Relaxed structures: Ca2LaAu2

Films of Ca2LaAu2 were cut with (100) or (101) faces. Each has the bulk's composition, and bare surfaces. Indices refer to the conventional cell of the ordered crystal (P4/mbm). The in-plane lattice was held at the bulk's, and all atoms relaxed.

Ca2LaAu2 (P4/mbm), relaxed in PBEsol:
{"group": "P4/mbm", "cell": {"a": 7.872, "c": 4.336}, "sites": [["Au", "4h", 0.132, 0.368, 0.5], ["Ca", "4g", 0.1606, 0.6606, 0], ["La", "2b", 0, 0, 0.5]]}

The (100) surface of Ca2LaAu2 (P4/mbm), 11.8 Å film, relaxed in r2SCAN:
15
Lattice="7.9425 0 0 0 4.4245 0 0 0 23.396" pbc="T T F"
Ca 4.866 0 6.481
Au 2.929 2.212 7.019
La 0.046 2.212 7.637
Au 5.15 2.212 8.75
Ca 2.604 0 9.148
Ca 6.685 0 10.368
Au 0.988 2.212 10.623
La 3.971 2.212 11.698
Au 6.954 2.212 12.773
Ca 1.257 0 13.028
Ca 5.338 0 14.248
Au 2.793 2.212 14.646
La 7.897 2.212 15.759
Au 5.014 2.212 16.377
Ca 3.077 0 16.915

The (100) surface of Ca2LaAu2 (P4/mbm), 11.8 Å film, relaxed in PBEsol:
15
Lattice="7.8721 0 0 0 4.3363 0 0 0 23.396" pbc="T T F"
Ca 4.847 0 6.522
Au 2.887 2.168 7.044
La 0.036 2.168 7.682
Au 5.098 2.168 8.778
Ca 2.597 0 9.162
Ca 6.624 0 10.393
Au 0.98 2.168 10.626
La 3.936 2.168 11.698
Au 6.892 2.168 12.77
Ca 1.248 0 13.003
Ca 5.275 0 14.234
Au 2.774 2.168 14.618
La 7.836 2.168 15.714
Au 4.985 2.168 16.352
Ca 3.025 0 16.874

The (101) surface of Ca2LaAu2 (P4/mbm), 7.6 Å film, relaxed in r2SCAN:
20
Lattice="7.9425 0 0 0 9.0918 0 0 0 19.9316" pbc="T T F"
Ca 6.572 2.598 6.536
La 0.234 8.441 6.897
Au 3.017 7.405 7.005
Au 5.256 9.053 7.431
Ca 1.387 4.916 7.849
Ca 5.223 5.963 8.433
Au 0.864 1.741 8.488
La 3.824 2.331 8.875
Au 6.79 3.521 9.433
Ca 2.574 8.12 9.814
Ca 6.545 0.198 10.118
Au 2.819 4.797 10.499
La 7.795 5.987 11.057
Au 4.836 6.577 11.444
Ca 1.252 2.355 11.498
Ca 5.359 3.402 12.083
Au 1.285 8.357 12.501
Au 6.989 0.913 12.926
La 4.205 8.968 13.035
Ca 2.601 5.72 13.396

The (101) surface of Ca2LaAu2 (P4/mbm), 7.6 Å film, relaxed in PBEsol:
20
Lattice="7.8721 0 0 0 8.9874 0 0 0 19.9316" pbc="T T F"
Ca 6.496 2.51 6.606
Au 2.967 7.298 7.006
La 0.189 8.274 6.957
Au 5.179 8.918 7.511
Ca 1.401 4.808 7.843
Ca 5.166 5.867 8.438
Au 0.885 1.672 8.512
La 3.822 2.312 8.958
Au 6.754 3.456 9.444
Ca 2.565 8.039 9.777
Ca 6.501 0.183 10.154
Au 2.818 4.767 10.488
La 7.758 5.91 10.974
Au 4.821 6.55 11.42
Ca 1.23 2.356 11.493
Ca 5.337 3.415 12.089
Au 1.243 8.292 12.42
Au 6.904 0.924 12.926
La 4.125 8.936 12.974
Ca 2.56 5.712 13.326
